Relaxed structures: In4Se3S

In In4Se3S, one Se atom in 12 (site 1 of 3) was replaced by As or Sb. All runs used one cell of 32 atoms, in which the atoms and the lattice relaxed.

In4Se3S (Imm2), relaxed in r2SCAN+D3(BJ) (our DFT code):
{"group": "Imm2", "cell": {"a": 3.984, "b": 33.522, "c": 6.898}, "sites": [["In", "4d", 0, 0.0415, 0.6655], ["In", "4d", 0, 0.2081, 0.0029], ["In", "4d", 0, 0.2913, 0.9974], ["In", "4d", 0, 0.4585, 0.6675], ["S", "4d", 0, 0.3247, 0.6674], ["Se", "4d", 0, 0.0801, 0.3326], ["Se", "4d", 0, 0.1703, 0.6662], ["Se", "4d", 0, 0.4204, 0.3337]]}

In4Se3S (Imm2), relaxed in rVV10 (our DFT code):
{"group": "Imm2", "cell": {"a": 4.078, "b": 33.148, "c": 7.06}, "sites": [["In", "4d", 0, 0.0428, 0.6674], ["In", "4d", 0, 0.2075, 0.9973], ["In", "4d", 0, 0.2932, 0.0037], ["In", "4d", 0, 0.4573, 0.665], ["S", "4d", 0, 0.1733, 0.668], ["Se", "4d", 0, 0.0817, 0.3335], ["Se", "4d", 0, 0.3318, 0.6663], ["Se", "4d", 0, 0.4176, 0.3322]]}

In4Se3S (Imm2), relaxed in vdW-DF3-opt1 (Quantum ESPRESSO):
{"group": "Imm2", "cell": {"a": 3.987, "b": 32.943, "c": 6.902}, "sites": [["In", "4d", 0, 0.0422, 0.6674], ["In", "4d", 0, 0.2081, 0.9977], ["In", "4d", 0, 0.2926, 0.0035], ["In", "4d", 0, 0.4578, 0.6649], ["S", "4d", 0, 0.1734, 0.668], ["Se", "4d", 0, 0.0815, 0.3334], ["Se", "4d", 0, 0.3315, 0.6665], ["Se", "4d", 0, 0.4179, 0.3321]]}

In4Se3S (Imm2), relaxed in r2SCAN+rVV10 (our DFT code):
{"group": "Imm2", "cell": {"a": 3.982, "b": 33.421, "c": 6.895}, "sites": [["In", "4d", 0, 0.0416, 0.3327], ["In", "4d", 0, 0.2085, 0.0026], ["In", "4d", 0, 0.292, 0.9967], ["In", "4d", 0, 0.4584, 0.3347], ["S", "4d", 0, 0.1749, 0.3324], ["Se", "4d", 0, 0.0799, 0.6665], ["Se", "4d", 0, 0.3299, 0.3336], ["Se", "4d", 0, 0.4196, 0.6677]]}

In4Se3S (Imm2), relaxed in HSE06+D3(BJ) (our DFT code):
{"group": "Imm2", "cell": {"a": 3.946, "b": 32.567, "c": 6.832}, "sites": [["In", "4d", 0, 0.0424, 0.3353], ["In", "4d", 0, 0.2071, 0.9964], ["In", "4d", 0, 0.2921, 0.0023], ["In", "4d", 0, 0.4576, 0.3325], ["S", "4d", 0, 0.3266, 0.3319], ["Se", "4d", 0, 0.0822, 0.6681], ["Se", "4d", 0, 0.1686, 0.3335], ["Se", "4d", 0, 0.4186, 0.6665]]}

As substituting for Se (site 1 of 3) in In4Se3S (Imm2), 1 in 12, relaxed in r2SCAN+D3(BJ) (our DFT code):
32
Lattice="-4.0136 -0.0062 -6.9496 -4.0132 0.0124 6.9494 -2.0187 16.419 -3.4535" pbc="T T T"
Se -6.03 13.783 -8.097
In -4.025 6.79 -6.943
In -4.022 9.588 -6.905
Se -6.038 5.537 -5.765
S -6.027 10.676 -5.766
In -6.029 15.042 -5.778
Se -4.01 2.598 -4.656
Se -8.042 13.779 -4.627
Se -4.02 13.773 -4.628
In -6.027 9.576 -3.475
In -6.029 6.784 -3.428
In -2.017 6.782 -3.427
In -4.011 1.41 -2.322
S -8.037 5.711 -2.287
S -4.023 5.705 -2.287
Se -8.031 10.839 -2.299
Se -4.021 10.838 -2.3
In -8.044 15.07 -2.318
In -4.014 15.067 -2.32
Se -6.027 2.621 -1.167
Se -1.995 2.621 -1.166
Se -6.03 13.814 -1.148
In -4.022 6.808 0.001
In -4.019 9.599 0.043
In -5.94 1.445 1.185
In -2.082 1.441 1.186
Se -6.024 5.551 1.183
S -6.027 10.68 1.182
In -6.031 15.078 1.174
As -4.01 2.735 2.299
In -6.027 9.587 3.476
In -4.013 1.461 4.536

As substituting for Se (site 1 of 3) in In4Se3S (Imm2), 1 in 12, relaxed in rVV10 (our DFT code):
32
Lattice="-4.0996 -0.0044 -7.0994 -4.0987 0.0149 7.0988 -2.0709 16.3658 -3.5269" pbc="T T T"
Se -6.168 13.671 -8.269
In -4.116 6.75 -7.096
In -4.111 9.599 -7.053
S -6.159 10.702 -5.89
In -6.168 14.95 -5.898
Se -4.097 2.636 -4.755
Se -8.225 13.666 -4.724
Se -4.115 13.658 -4.726
In -6.159 9.583 -3.554
In -6.161 6.74 -3.501
In -2.066 6.736 -3.5
In -4.098 1.426 -2.369
Se -8.205 10.872 -2.352
Se -4.11 10.869 -2.354
In -8.225 14.99 -2.367
In -4.109 14.983 -2.368
S -4.114 5.643 -2.335
S -8.214 5.655 -2.338
Se -6.155 2.665 -1.189
Se -2.038 2.661 -1.188
Se -6.169 13.702 -1.171
In -4.113 6.769 -0.004
In -4.108 9.612 0.044
In -6.057 1.467 1.219
In -2.137 1.458 1.218
Se -6.157 5.487 1.206
Se -2.075 5.477 1.207
S -6.157 10.707 1.209
In -6.169 14.995 1.201
As -4.093 2.807 2.351
In -6.159 9.594 3.548
In -4.098 1.486 4.628

As substituting for Se (site 1 of 3) in In4Se3S (Imm2), 1 in 12, relaxed in vdW-DF3-opt1 (Quantum ESPRESSO):
32
Lattice="-4.0146 -0.0049 -6.9527 -4.0143 0.0157 6.9525 -2.0291 16.1647 -3.4523" pbc="T T T"
Se -6.039 13.506 -8.097
In -4.035 6.667 -6.942
In -4.03 9.463 -6.907
S -6.034 10.575 -5.768
In -6.038 14.785 -5.777
Se -4.009 2.609 -4.662
Se -8.053 13.504 -4.626
Se -4.028 13.496 -4.628
In -6.035 9.45 -3.479
In -6.038 6.663 -3.425
In -2.025 6.66 -3.424
In -4.01 1.408 -2.322
S -8.048 5.57 -2.285
S -4.032 5.562 -2.284
Se -8.039 10.734 -2.302
Se -4.029 10.732 -2.304
In -8.052 14.82 -2.316
In -4.021 14.812 -2.319
Se -6.028 2.638 -1.165
Se -1.991 2.634 -1.164
Se -6.039 13.536 -1.146
In -4.031 6.69 0.002
In -4.027 9.479 0.044
In -5.927 1.442 1.193
In -2.093 1.433 1.192
Se -6.032 5.412 1.187
Se -2.038 5.4 1.189
S -6.035 10.58 1.183
In -6.039 14.828 1.176
As -4.006 2.788 2.299
In -6.036 9.464 3.476
In -4.011 1.462 4.527

As substituting for Se (site 1 of 3) in In4Se3S (Imm2), 1 in 12, relaxed in r2SCAN+rVV10 (our DFT code):
32
Lattice="-4.0107 -0.0056 -6.9446 -4.0115 0.0083 6.945 -2.0102 16.3875 -3.4565" pbc="T T T"
Se -6.018 13.746 -8.095
In -4.018 6.774 -6.939
In -4.017 9.572 -6.902
Se -6.031 5.517 -5.763
S -6.02 10.666 -5.765
In -6.019 15.011 -5.778
Se -4.008 2.603 -4.654
Se -8.028 13.738 -4.629
Se -4.01 13.737 -4.631
In -6.021 9.558 -3.476
In -6.022 6.766 -3.427
In -2.011 6.767 -3.426
In -4.009 1.411 -2.321
S -8.028 5.687 -2.288
S -4.016 5.684 -2.287
Se -8.024 10.823 -2.299
Se -4.017 10.824 -2.301
In -8.034 15.035 -2.322
In -4.003 15.032 -2.323
Se -6.023 2.628 -1.166
Se -1.993 2.626 -1.167
Se -6.019 13.778 -1.152
In -4.016 6.791 -0.001
In -4.015 9.583 0.041
In -5.939 1.441 1.182
In -2.078 1.437 1.181
Se -6.015 5.528 1.181
S -6.022 10.668 1.179
In -6.019 15.044 1.171
As -4.007 2.73 2.296
In -6.022 9.568 3.471
In -4.009 1.458 4.535

As substituting for Se (site 1 of 3) in In4Se3S (Imm2), 1 in 12, relaxed in HSE06+D3(BJ) (our DFT code):
32
Lattice="-3.9703 -0.0159 -6.8669 -3.9789 0.0125 6.8718 -1.9776 15.9977 -3.4002" pbc="T T T"
Se -5.946 13.377 -7.993
In -3.971 6.578 -6.84
In -3.973 9.353 -6.802
Se -5.971 5.329 -5.679
S -5.958 10.445 -5.683
In -5.951 14.634 -5.694
Se -3.966 2.573 -4.62
Se -7.934 13.341 -4.571
Se -3.958 13.359 -4.569
In -5.96 6.575 -3.367
In -1.983 6.58 -3.369
In -5.961 9.342 -3.417
In -1.987 9.347 -3.417
In -3.968 1.4 -2.299
Se -3.976 10.608 -2.259
In -7.947 14.65 -2.294
In -3.962 14.654 -2.286
S -7.946 5.5 -2.24
S -3.97 5.504 -2.245
Se -7.947 10.599 -2.249
Se -5.959 2.635 -1.167
Se -1.971 2.621 -1.164
Se -5.954 13.408 -1.119
In -3.974 6.611 0.017
In -3.976 9.378 0.061
In -5.888 1.419 1.144
In -2.06 1.424 1.155
Se -5.947 5.346 1.192
S -5.965 10.455 1.186
In -5.948 14.668 1.184
As -3.977 2.71 2.264
In -3.967 1.448 4.498

Sb substituting for Se (site 1 of 3) in In4Se3S (Imm2), 1 in 12, spin-polarized, relaxed in r2SCAN+D3(BJ) (our DFT code):
32
Lattice="-4.0168 0.0015 -6.9587 -4.0165 -0.0014 6.9585 -2.0087 16.6294 -3.4822" pbc="T T T"
Se -6.025 13.945 -8.108
In -4.016 9.733 -6.942
Se -6.025 5.669 -5.806
S -6.026 10.804 -5.798
In -6.026 15.23 -5.797
Se -8.026 13.932 -4.651
Se -4.027 13.931 -4.652
Se -4.017 2.609 -4.644
In -6.021 6.915 -3.461
In -2.015 6.92 -3.459
In -6.022 9.707 -3.506
In -4.019 1.39 -2.313
S -8.035 5.838 -2.322
S -4.017 5.824 -2.32
Se -8.029 10.968 -2.33
Se -4.016 10.967 -2.326
In -8.053 15.22 -2.339
In -3.996 15.217 -2.34
Se -6.033 2.625 -1.152
Se -2.007 2.627 -1.151
Se -6.025 13.992 -1.162
In -8.034 6.936 -0.028
In -4.016 6.929 -0.03
In -4.015 9.722 0.016
In -6.008 1.38 1.167
In -2.024 1.377 1.166
Se -6.025 5.671 1.154
S -6.021 10.803 1.159
In -6.027 15.213 1.18
Sb -4.014 2.891 2.337
In -6.024 9.71 3.454
In -4.021 1.378 4.651

Sb substituting for Se (site 1 of 3) in In4Se3S (Imm2), 1 in 12, spin-polarized, relaxed in rVV10 (our DFT code) (doubtful):
32
Lattice="-4.0922 0.011 -7.1086 -4.0989 -0.0142 7.1125 -2.0395 16.5816 -3.5839" pbc="T T T"
Se -6.133 13.839 -8.308
In -4.09 9.77 -7.108
Se -6.127 5.62 -5.958
S -6.143 10.848 -5.934
In -6.135 15.135 -5.942
Se -8.172 13.81 -4.768
Se -4.096 13.813 -4.769
Se -4.094 2.633 -4.744
In -6.126 6.881 -3.556
In -2.052 6.883 -3.557
In -6.136 9.724 -3.6
In -4.096 1.401 -2.359
S -8.184 5.795 -2.39
S -4.089 5.763 -2.389
Se -8.185 11.007 -2.398
Se -4.092 11.005 -2.39
In -8.196 15.127 -2.406
In -4.079 15.129 -2.406
Se -6.151 2.645 -1.161
Se -2.039 2.643 -1.162
Se -6.137 13.85 -1.203
In -8.187 6.911 -0.052
In -4.09 6.889 -0.054
In -4.093 9.735 0.003
In -6.087 1.381 1.217
In -2.112 1.384 1.216
Se -6.145 5.608 1.153
S -6.135 10.832 1.177
In -6.138 15.11 1.186
Sb -4.098 3.003 2.416
In -6.144 9.712 3.512
In -4.099 1.372 4.718

Sb substituting for Se (site 1 of 3) in In4Se3S (Imm2), 1 in 12, spin-polarized, relaxed in r2SCAN+rVV10 (our DFT code):
32
Lattice="-4.0147 0 -6.9553 -4.0146 0.0003 6.9553 -2.008 16.5831 -3.4767" pbc="T T T"
Se -6.022 13.895 -8.102
In -4.015 9.71 -6.934
Se -6.023 5.643 -5.799
S -6.024 10.785 -5.79
In -6.023 15.185 -5.793
Se -4.014 2.613 -4.646
Se -8.021 13.881 -4.649
Se -4.025 13.88 -4.649
In -6.017 6.89 -3.453
In -2.013 6.893 -3.453
In -6.02 9.682 -3.499
In -4.015 1.392 -2.315
S -8.03 5.808 -2.315
S -4.015 5.794 -2.313
Se -8.027 10.947 -2.325
Se -4.016 10.947 -2.321
In -8.05 15.174 -2.339
In -3.994 15.172 -2.339
Se -6.027 2.633 -1.155
Se -2.005 2.633 -1.153
Se -6.023 13.945 -1.16
In -8.03 6.914 -0.024
In -4.015 6.908 -0.026
In -4.014 9.701 0.021
In -6.006 1.379 1.16
In -2.022 1.378 1.161
Se -6.022 5.645 1.158
S -6.02 10.785 1.165
In -6.023 15.169 1.181
Sb -4.014 2.888 2.334
In -6.023 9.686 3.458
In -4.016 1.38 4.652

Sb substituting for Se (site 1 of 3) in In4Se3S (Imm2), 1 in 12, spin-polarized, relaxed in HSE06+D3(BJ) (our DFT code):
32
Lattice="-3.9858 -0.0115 -6.9056 -3.9856 0.0106 6.9054 -1.9911 16.0815 -3.4259" pbc="T T T"
Se -5.978 13.425 -8.019
In -3.984 9.415 -6.862
Se -5.992 5.393 -5.725
S -5.976 10.488 -5.73
In -5.978 14.717 -5.732
Se -3.987 2.609 -4.62
Se -7.961 13.412 -4.604
Se -3.994 13.417 -4.604
In -5.975 9.401 -3.453
In -5.973 6.634 -3.4
In -1.997 6.639 -3.399
In -3.986 1.403 -2.304
S -7.971 5.557 -2.278
S -3.984 5.553 -2.27
Se -7.967 10.652 -2.286
Se -3.986 10.661 -2.288
In -7.995 14.696 -2.311
In -3.96 14.698 -2.31
Se -5.98 2.646 -1.157
Se -1.993 2.644 -1.157
Se -5.977 13.493 -1.133
In -7.97 6.646 0.002
In -3.984 6.669 -0.006
In -3.984 9.436 0.041
In -6 1.377 1.119
In -1.974 1.378 1.121
Se -5.962 5.406 1.182
S -5.978 10.5 1.175
In -5.976 14.711 1.189
Sb -3.987 2.785 2.297
In -5.978 9.417 3.454
In -3.985 1.402 4.647
